Crystal record: K2CuAuC4 (P4/mmm)

K2CuAuC4 was modelled from RbAuC2 (P4/mmm) by making a 1 + 1 superlattice of Au and Cu (001) planes, then replacing Rb by K.

The geometry is from r2SCAN (VASP, 520 eV cutoff) under symmetry constraints. Single-point runs followed with the hybrid HSE06 (Quantum ESPRESSO).

Computing times, on virtual CPUs of a shared Intel Xeon server
Method | k-points | One run
r2SCAN (VASP) | 6×6×3 | not given
r2SCAN (GPAW) | 6×6×3 | 4.9 min on 2 CPUs
HSE06 (Quantum ESPRESSO) | 3×3×2 | not given
DSH (VASP) | 3×3×2 | not given
HSE06+BSE (VASP) | 7×7×3 | not given
One run is the wall time to compute the 8-atom cell from scratch, at fixed geometry with those k-points, plus any analysis of its bands, orbitals and charges, which differs between methods. One run of DSH (VASP) leaves out the run for its permittivity. The time of a method with +BSE in its name includes its semilocal bands and screening, but not the run whose gap it borrows.

The HSE06 k-mesh misses a band edge, which was reached by a step of 0.48 eV along the r2SCAN bands. The formation energy's elemental references include diamond-cubic C.

The crystal is tetragonal (P4/mmm). Its primitive cell in JSON:
{"lattice_angstrom": [[4.2556, 0.0, 0.0], [0.0, 4.2556, 0.0], [0.0, 0.0, 10.1097]], "species": ["C", "C", "C", "C", "K", "K", "Cu", "Au"], "fractional": [[0.5, 0.5, 0.0687], [0.5, 0.5, 0.5544], [0.5, 0.5, 0.4313], [0.5, 0.5, 0.9456], [0.0, 0.0, 0.9976], [0.0, 0.0, 0.5024], [0.5, 0.5, 0.25], [0.5, 0.5, 0.75]]}

Property | Method and value
Band gap (eV) | r2SCAN gives 1.90, HSE06 gives 2.79
Formation energy (eV/atom) | r2SCAN gives 0.116
Volume per atom (Å³) | r2SCAN gives 22.89
Bulk modulus (GPa) | r2SCAN gives 38

In r2SCAN the gap is indirect; the valence edge is mainly Cu d and C p; the conduction edge is mainly C p, Au p and Cu p. Local-orbital LDA in the program SIESTA disagrees on the formation energy, giving 0.471 eV/atom. The hybrid DSH in the program VASP disagrees on the band gap, giving 4.07 eV. Excitons were added by the Bethe-Salpeter equation (HSE06+BSE, in VASP), on r2SCAN bands moved rigidly to the gap of HSE06. In tests, such excitons' binding energies lay 10 to 90% above those of published calculations. The ions are held still. In a polar crystal their screening weakens the real binding, at times severalfold if it is well under 1 eV. In HSE06+BSE, the lowest direct exciton's binding energy is 0.79 eV. The binding energy counts from the smallest direct gap, and that exciton is dark or weak.

At 0 K, local-orbital LDA in the program SIESTA finds no imaginary vibration at the zone centre. In r2SCAN it is unstable against its elements.